Y2AsSb (P63/mmc)

The starting structure is a calculated one from the Alexandria database (agm002199098).

r2SCAN: meta-GGA DFT (our DFT code), gave the structure
PBEsol: plane-wave DFT (our DFT code), relaxed for itself
PET-MAD-S 1.6: machine-learned potential, relaxed for itself

Computing times, on virtual CPUs of a shared AMD EPYC server
Method | k-points | One run
r2SCAN (our DFT code) | 10×10×3 | 50 s on 1 CPU
r2SCAN (VASP) | 10×10×3 | not given
PBEsol (our DFT code) | 10×10×3 | 31 s on 1 CPU
HSEsol (our DFT code) | 5×5×2 | 48 s on 2 CPUs
HSE06 (our DFT code) | 10×10×3 | 48 s on 8 CPUs
PET-MAD-S 1.6 | n/a | under 1 s on 1 CPU
One run is the wall time to compute the 8-atom cell from scratch, at fixed geometry with those k-points, plus any analysis of its bands, orbitals and charges, which differs between methods.

The density of states is a broadened average over interpolated bands, and can be 20% or more from the value at the Fermi level itself.

data_Y2AsSb
_symmetry_space_group_name_H-M 'P63/mmc'
_symmetry_Int_Tables_number 194
_cell_length_a 4.232
_cell_length_b 4.232
_cell_length_c 14.201
_cell_angle_alpha 90
_cell_angle_beta 90
_cell_angle_gamma 120
loop_
_atom_site_label
_atom_site_fract_x
_atom_site_fract_y
_atom_site_fract_z
As1 0 0 0
Y1 0.6667 0.3333 0.1144
Sb1 0.3333 0.6667 0.25

Property | r2SCAN | PBEsol | PET-MAD-S 1.6
Formation energy (eV/atom) | −1.583 | −1.355 | −1.577
Volume per atom (Å³) | 27.53 | 26.44 | 27.59
Bulk modulus (GPa) | n/a | 73 | 65
Density of states at E_F (states/eV per atom) | 0.14 | 0.20 | n/a
Shear modulus (GPa) | n/a | 43 | 45
Debye temperature from elasticity (K) | n/a | 302 | 307
Highest phonon at Γ (cm⁻¹) | n/a | 198 | 202

It has no band gap in r2SCAN, and the states at the Fermi level are mainly Y d and Sb p. It has none in HSE06 either.

At 0 K, PBEsol finds no imaginary vibration at the zone centre.